Relaxed structures: RhTaO4

In RhTaO4, a fraction x of the Rh atoms was replaced by Al. Every composition used one cell of 12 atoms with 2 of these sites, and the atoms and the lattice relaxed.

RhTaO4 (I41md), relaxed in PBEsol (VASP):
{"group": "I4_1md", "cell": {"a": 6.692, "c": 5.952}, "sites": [["O", "8b", 0, 0.1969, 0.2448], ["O", "8b", 0, 0.2056, 0.7608], ["Rh", "4a", 0, 0, 0.5024], ["Ta", "4a", 0, 0, 0.9863]]}
